Ba2CaAlGaP4 (Cm)

This crystal was modelled from Ba2CaAl2P4 (C2/m) by replacing 50% of the Al by Ga in an ordered pattern.

Method
HSE06: hybrid DFT (VASP), gave the structure
r2SCAN: meta-GGA DFT (VASP), relaxed for itself
PET-OMat-S+D3(BJ): machine-learned potential, relaxed for itself

Computing times, on virtual CPUs of a shared Intel Xeon server
Method | k-points | One run
HSE06 (VASP) | 4×2×4 | 4.3 min on 16 CPUs
r2SCAN (VASP) | 7×4×7 | 4.8 min on 4 CPUs
TPSS (VASP) | 7×4×7 | 16 min on 2 CPUs
TASK (VASP) | 7×4×7 | 7.2 min on 2 CPUs
SCAN0 (VASP) | 4×2×4 | 4.9 min on 16 CPUs
PET-OMat-S+D3(BJ) | n/a | under 1 s on 1 CPU
One run is the wall time to compute the 9-atom cell from scratch, at fixed geometry with those k-points, plus any analysis of its bands, orbitals and charges, which differs between methods. Semilocal runs correct the energies, forces and stresses of HSE06 (VASP) for a coarse k-mesh, and a single run's time leaves them out.

The formation energy's elemental references include orthorhombic P. The HSE06 k-mesh is coarse, which can put its gap about 0.05 eV off.

Structure
Monoclinic, Cm (No. 8), with a = 15.664 Å, b = 4.024 Å, c = 7.595 Å, β = 109.9°
Ga 2a (0.6688, 0, 0.977)
Al 2a (0.3298, 0, 0.023)
P 2a (0.7894, 0, 0.826), 2a (0.2123, 0, 0.176), 2a (0.5262, 0, 0.749), 2a (0.4726, 0, 0.248)
Ca 2a (0.0005, 0, 0.001)
Ba 2a (0.8767, 0, 0.454), 2a (0.1238, 0, 0.547)

Properties
Property | HSE06 | r2SCAN | PET-OMat-S+D3(BJ)
Band gap (eV) | 1.01 | 0.63 | n/a
Formation energy (eV/atom) | −1.041 | −1.103 | −0.948
Volume per atom (Å³) | 25.01 | 25.10 | 24.31
Bulk modulus (GPa) | n/a | n/a | 50
Harmonic-mean electron mass (m_e) | n/a | 0.324 | n/a

In HSE06 the gap is indirect. SCAN0 typically makes a semiconductor's gap 0.7 eV too wide. The hybrid SCAN0 in the program VASP disagrees on the band gap, giving 1.85 eV. PBEsol in the program Quantum ESPRESSO disagrees on the band gap, giving 0.19 eV.

Stability
At 0 K, PET-OMat-S+D3(BJ) finds no imaginary vibration in a supercell of 18 atoms.